Relaxed structures: Ba2SrTi3O9

One point defect at a time was put into Ba2SrTi3O9: O vacancy (site 5 of 6); Ti vacancy (site 2 of 2); Ba vacancy. The perfect cell has 30 atoms. Its lattice was held, and the atoms relaxed.

Ba2SrTi3O9 (Pmm2), relaxed in PBE (VASP):
{"group": "Pmm2", "cell": {"a": 3.974, "b": 11.922, "c": 4.147}, "sites": [["Ba", "2h", 0.5, 0.3308, 0.4139], ["O", "1a", 0, 0, 0.9549], ["O", "1b", 0, 0.5, 0.4548], ["O", "1d", 0.5, 0.5, 0.9394], ["O", "2g", 0, 0.1584, 0.4551], ["O", "2g", 0, 0.3313, 0.9358], ["O", "2h", 0.5, 0.161, 0.9416], ["Sr", "1c", 0.5, 0, 0.3918], ["Ti", "1b", 0, 0.5, 0.8956], ["Ti", "2g", 0, 0.1621, 0.8953]]}

A neutral O vacancy (site 5 of 6) in Ba2SrTi3O9 (Pmm2), 30-atom cell, spin-polarized, relaxed in PBE (VASP):
{"group": "Amm2", "cell": {"a": 11.922, "b": 7.949, "c": 8.295}, "sites": [["Ba", "4c", 0.3263, 0, 0.5414], ["Ba", "4c", 0.3269, 0, 0.0416], ["O", "2b", 0.5, 0, 0.2767], ["O", "4c", 0.1573, 0, 0.7799], ["O", "4c", 0.169, 0, 0.2808], ["O", "4d", 0, 0.2412, 0.2765], ["O", "4e", 0.5, 0.2479, 0.0243], ["O", "8f", 0.159, 0.2499, 0.0246], ["O", "8f", 0.3365, 0.2374, 0.7827], ["Sr", "2a", 0, 0, 0.0522], ["Sr", "2a", 0, 0, 0.551], ["Ti", "4e", 0.5, 0.2359, 0.3005], ["Ti", "8f", 0.1609, 0.2494, 0.8001]]}

A neutral Ti vacancy (site 2 of 2) in Ba2SrTi3O9 (Pmm2), 30-atom cell, spin-polarized, relaxed in PBE (VASP):
{"group": "Amm2", "cell": {"a": 11.922, "b": 7.949, "c": 8.295}, "sites": [["Ba", "8f", 0.3371, 0.2491, 0.2899], ["O", "2a", 0, 0, 0.0249], ["O", "2a", 0, 0, 0.5139], ["O", "2b", 0.5, 0, 0.264], ["O", "2b", 0.5, 0, 0.8082], ["O", "4c", 0.1546, 0, 0.7774], ["O", "4c", 0.1564, 0, 0.2707], ["O", "4c", 0.3133, 0, 0.5275], ["O", "4c", 0.3259, 0, 0.0334], ["O", "4e", 0.5, 0.2374, 0.0392], ["O", "8f", 0.1567, 0.2484, 0.0306], ["Sr", "4d", 0, 0.2481, 0.2983], ["Ti", "2b", 0.5, 0, 0.0358], ["Ti", "4c", 0.1622, 0, 0.5531], ["Ti", "4c", 0.1628, 0, 0.0496]]}

A neutral Ba vacancy in Ba2SrTi3O9 (Pmm2), 30-atom cell, spin-polarized, relaxed in PBE (VASP):
29
Lattice="-3.9744 -4.1474 0 3.9744 -4.1474 0 0 0 11.9221" pbc="T T T"
O 0.013 -6.404 1.871
Ti 0.003 -4.577 1.947
O -1.987 -4.4 1.889
O 1.987 -4.369 1.884
O -0.013 -2.256 1.871
Ti -0.003 -0.429 1.947
O -0.001 -4.409 3.893
O 0.001 -0.262 3.893
Ba -1.987 -2.422 4.035
Ba 1.987 -2.412 3.954
O -0.037 -6.401 5.944
O -1.987 -4.44 5.936
O 1.987 -4.372 5.927
O 0.037 -2.253 5.944
Ti 0.01 -4.595 6.093
Ti -0.01 -0.448 6.093
O -0.008 -4.431 7.976
Ba 1.987 -2.437 7.997
O 0.008 -0.284 7.976
Ti 0.008 -4.604 9.939
Ti -0.008 -0.457 9.939
O -1.987 -4.438 10.031
O 1.987 -4.377 10.048
O -0.037 -6.405 10.064
O 0.037 -2.258 10.064
Sr -1.987 -2.484 11.816
O -0.009 -4.34 11.906
Sr 1.987 -2.464 11.917
O 0.009 -0.193 11.906
